Relaxed structures: MgCd2CoO4

In MgCd2CoO4, every Cd atom was replaced by Cu, Sn or Hg. Each began in the structure of MgCd2CoO4, and the atoms and the lattice relaxed within its symmetry.

MgHg2CoO4 (Cm), spin-polarized, relaxed in r2SCAN:
{"group": "Cm", "cell": {"a": 5.749, "b": 3.374, "c": 11.674, "beta": 91.57}, "sites": [["Co", "2a", 0.4948, 0.5, 0.7329], ["Hg", "2a", 0.3969, 0, 0.972], ["Hg", "2a", 0.4491, 0.5, 0.2503], ["Mg", "2a", 0.3161, 0, 0.5151], ["O", "2a", 0.0546, 0, 0.0718], ["O", "2a", 0.3088, 0, 0.3507], ["O", "2a", 0.3297, 0, 0.7781], ["O", "2a", 0.4834, 0.5, 0.5685]]}

MgHg2CoO4 (Cm), held on the lattice of MgCd2CoO4, spin-polarized, relaxed in PBEsol:
{"group": "Cm", "cell": {"a": 5.83, "b": 3.373, "c": 11.142, "beta": 90.23}, "sites": [["Co", "2a", 0.0332, 0, 0.7413], ["Hg", "2a", 0.0396, 0, 0.2495], ["Hg", "2a", 0.0567, 0.5, 0.9674], ["Mg", "2a", 0.1988, 0.5, 0.5217], ["O", "2a", 0.0333, 0, 0.5719], ["O", "2a", 0.1923, 0.5, 0.3497], ["O", "2a", 0.208, 0.5, 0.7711], ["O", "2a", 0.4047, 0.5, 0.0667]]}
